Co3Pd2Fe3 (P3m1)

Co3Pd2Fe3 was modelled from Co3Pd2Ni3 (P3m1; itself made from Ni by substitution) by replacing Ni by Fe.

Our DFT code relaxed the cell in PBEsol, with our DFT code's soft PAW datasets, plane waves to 420 eV, Gaussian smearing of 0.1 eV. That geometry also served for the hybrid HSE06 (our DFT code) and r2SCAN (VASP). A copy was also relaxed with the machine-learned potential MACE-MPA-0.

Computing times, on virtual CPUs of a shared AMD EPYC server
Method | k-points | One run
PBEsol (our DFT code) | 16×16×2 | 93 s on 1 CPU
r2SCAN (VASP) | 16×16×2 | not given
HSE03 (our DFT code) | 13×13×2 | 72 s on 12 CPUs
HSE06 (our DFT code) | 13×13×2 | 85 s on 12 CPUs
MACE-MPA-0 | n/a | under 1 s on 1 CPU
PBEsol+DMFT (w2dynamics) | 18×18×2 | not given
One run is the wall time to compute the 8-atom cell from scratch, at fixed geometry with those k-points, plus any analysis of its bands, orbitals and charges, which differs between methods. DMFT's k-points and times are for primitive cells, which can have fewer atoms, and one run covers its bands and all the iterations of its loop.

HSE06 tends to make a metal's bands too wide and its moments too large, so a GGA is often nearer to measurement. The density of states is a broadened average over interpolated bands, and can be 20% or more from the value at the Fermi level itself. The spins were started parallel, and another order may lie lower.

The crystal is trigonal (P3m1). Its primitive cell in POSCAR format:
Co3Pd2Fe3
1.0
2.5866 0 0
-1.2933 2.24 0
0 0 16.5221
Co Fe Pd
3 3 2
Direct
0.6667 0.3333 0.0536
0.6667 0.3333 0.3142
0.6667 0.3333 0.8173
0 0 0.4329
0 0 0.6979
0 0 0.935
0 0 0.1839
0.6667 0.3333 0.5653

At 0 K, MACE-MPA-0 finds no imaginary vibration at the zone centre. In PBEsol it is unstable against its elements.

Property | Method and value
Formation energy (eV/atom) | PBEsol gives 0.130, MACE-MPA-0 gives 0.084
Spin moment per atom (μB) | PBEsol gives 1.66, HSE06 gives 1.94, r2SCAN gives 1.79
Volume per atom (Å³) | PBEsol gives 11.97, MACE-MPA-0 gives 12.74
Bulk modulus (GPa) | MACE-MPA-0 gives 155
Density of states at E_F (states/eV per atom) | PBEsol gives 1.22, HSE06 gives 0.34, r2SCAN gives 0.90

It has no band gap in PBEsol, and the states at the Fermi level are mainly Co d and Fe d. It has none in HSE03 or HSE06 either. Dynamical mean-field theory (PBEsol+DMFT in w2dynamics; U = 7.3 eV and J = 0.88 eV on Co d; U = 6.6 eV and J = 0.82 eV on Fe d; U = 5.1 eV and J = 0.7 eV on Pd d) describes the paramagnet at 600 K. Such results depend on U and J. The paramagnet is a metal whose carriers scatter off the localised d electrons of Fe, so no mass enhancement is given. It has unscreened d moments of up to 2.2 μB.